HfMoSeTe3 (P3m1)

HfMoSeTe3 was derived from TiMoSeTe3 (P3m1; itself made from Mo2SeTe3 by substitution) by replacing Ti by Hf.

Method
rev-vdW-DF2: plane-wave DFT (VASP), gave the structure
rSCAN: meta-GGA DFT (VASP), at the rev-vdW-DF2 geometry

Computing times, on virtual CPUs of a shared server
Method | k-points | One run
rev-vdW-DF2 (VASP) | 11×11×3 | 2.3 min on 2 CPUs
rSCAN (VASP) | 11×11×3 | 6.3 min on 1 CPU
One run is the wall time to compute the 6-atom cell from scratch, at fixed geometry with those k-points, plus any analysis of its bands, orbitals and charges, which differs between methods.

The density of states is a broadened average over interpolated bands, and can be 20% or more from the value at the Fermi level itself.

Structure
The crystal is trigonal (P3m1). Its primitive cell in extended XYZ format, in Å:
6
Lattice="3.6444 0 0 -1.8222 3.1561 0 0 0 13.6992" pbc="T T T"
Hf 1.822 1.052 3.244
Se 0 0 1.628
Mo 0 0 10.333
Te 1.822 1.052 12.108
Te 1.822 1.052 8.56
Te 0 0 5.224

Properties
Formation energy (eV/atom): rev-vdW-DF2 gives −0.572
Volume per atom (Å³): rev-vdW-DF2 gives 26.26
Density of states at E_F (states/eV per atom): rev-vdW-DF2 gives 0.31, rSCAN gives 0.22

It has no band gap in rev-vdW-DF2, and the states at the Fermi level are mainly Hf d and Te p.